Computed properties of HfSi5N8 (F-43m)

HfSi5N8 was built from GeSi5N8 (F-43m; itself made from Si3N4 by substitution) by replacing Ge by Hf.

ABINIT relaxed the cell in PBEsol, with PseudoDojo v0.4.1 norm-conserving pseudopotentials, a 42 Ha cutoff and 0.02 eV Gaussian smearing. That geometry also served for the hybrid HSE06@PBE (GPAW) and GLLB-SC (GPAW). A copy was also relaxed with the machine-learned potential PET-OMAD-S.

Computing times, on virtual CPUs of a shared server
Method | k-points | One run
PBEsol (ABINIT) | 5×5×5 | not given
GLLB-SC (GPAW) | 5×5×5 | 56 s on 2 CPUs
HSE06@PBE (GPAW) | 3×3×3 | 2 min on 2 CPUs
PET-OMAD-S | n/a | under 1 s on 1 CPU
One run is the wall time to compute the 14-atom cell from scratch, at fixed geometry with those k-points, plus any analysis of its bands, orbitals and charges, which differs between methods.

data_HfSi5N8
_symmetry_space_group_name_H-M 'F-43m'
_symmetry_Int_Tables_number 216
_cell_length_a 7.995
_cell_length_b 7.995
_cell_length_c 7.995
_cell_angle_alpha 90
_cell_angle_beta 90
_cell_angle_gamma 90
loop_
_atom_site_label
_atom_site_fract_x
_atom_site_fract_y
_atom_site_fract_z
N1 0.1326 0.1326 0.1326
N2 0.1084 0.1084 0.6084
Si1 0.1231 0.1231 0.3769
Si2 0 0 0
Hf1 0.25 0.25 0.75

Hf has 4 N at 1.96 Å.

Band gap (eV): PBEsol gives 3.20, HSE06@PBE gives 4.54, GLLB-SC gives 5.71
Formation energy (eV/atom): PBEsol gives −1.132, PET-OMAD-S gives −1.107
Volume per atom (Å³): PBEsol gives 9.13, PET-OMAD-S gives 9.18
Bulk modulus (GPa): PET-OMAD-S gives 284
Harmonic-mean electron mass (m_e): GLLB-SC gives 0.532
Harmonic-mean hole mass (m_e): GLLB-SC gives 1.49

In PBEsol the gap is indirect; the valence edge is mainly N p. The tight-binding model GFN1-xTB disagrees on the bulk modulus, giving 207 GPa.

At 0 K, PET-OMAD-S finds no imaginary vibration at the zone centre.